Tetragonal LaRhZnGe2 from first principles

LaRhZnGe2 was modelled from LaPdZnGe2 (I-4m2) by replacing Pd by Rh.

We optimised the atoms and lattice with plane-wave r2SCAN in our DFT code, keeping the symmetry. For comparison we relaxed it with PBEsol (our DFT code).

Computing times, on virtual CPUs of a shared AMD EPYC server
Method | k-points | One run
r2SCAN (our DFT code) | 9×9×9 | 47 s on 1 CPU
PBEsol (our DFT code) | 9×9×9 | 27 s on 1 CPU
SCAN+rVV10 (VASP) | 9×9×9 | not given
rSCAN (VASP) | 9×9×9 | not given
HSE06 (our DFT code) | 7×7×7 | 61 s on 4 CPUs
HISS+SOC (our DFT code) | 7×7×7 | 2.5 min on 12 CPUs
PBEsol+DMFT (w2dynamics) | 10×10×10 | not given
One run is the wall time to compute the 5-atom cell from scratch, at fixed geometry with those k-points, plus any analysis of its bands, orbitals and charges, which differs between methods. DMFT's k-points and times are for primitive cells, which can have fewer atoms, and one run covers its bands and all the iterations of its loop.

The plasma energy is the unscreened one, from the bands' slopes on the Fermi surface, which was sampled on a fine grid of its own, and not on the k-mesh. It is not the plasmon's energy, which is shifted by transitions between bands. Among metals that have been measured, Drude fits to optical data mostly come within 10% of such values for simple and noble metals. They are up to about 40% lower for transition metals and their compounds, and lower still for strongly correlated ones. The mean over directions is a root mean square. The resistivity is only the part that phonons cause in a perfect, ordered crystal, by the Boltzmann equation with harmonic phonons and no thermal expansion. In tests, half of 74 compounds measured 1.1 to 2 times r2SCAN's value, or 1.2 to 2.1 times PBEsol's, in part from their defects. A quarter measured more, carbides often several times as much, and a few about a third less than was computed. The mean over directions is the inverse of the mean conductivity, and is near a polycrystal's value.

The crystal is tetragonal (I-4m2). Its primitive cell in extended XYZ format, in Å:
5
Lattice="0 -4.2067 0 -4.2067 0 0 2.1034 -2.1034 -5.3537" pbc="T T T"
Zn -2.103 -4.207 -2.677
Ge -2.103 -2.103 -1.296
Ge 0 -4.207 -4.058
Rh 0 -2.103 -2.677
La 0 0 0

Formation energy (eV/atom): r2SCAN gives −0.731, PBEsol gives −0.707
Volume per atom (Å³): r2SCAN gives 18.95, PBEsol gives 18.44
Resistivity from phonons at 300 K (mean over directions), in μΩ cm: r2SCAN gives 56.2, PBEsol gives 54.2
Drude plasma energy (mean over directions), in eV: r2SCAN gives 3.68, PBEsol gives 3.54

It has no band gap in r2SCAN. It has none in HSE06 or HISS+SOC either. Dynamical mean-field theory (PBEsol+DMFT in w2dynamics; U = 4.5 eV and J = 0.67 eV on Rh d; no 4f states) describes the paramagnet at 600 K. Such results depend on U and J. The paramagnet is a Fermi liquid. It has a mass enhancement of 1.0 and no large unscreened d moment.

At 0 K, r2SCAN finds no imaginary vibration in a supercell of 135 atoms, though the machine-learned potential SevenNet-l3i5 finds it unstable, with imaginary vibration at the zone centre (down to 34i cm⁻¹).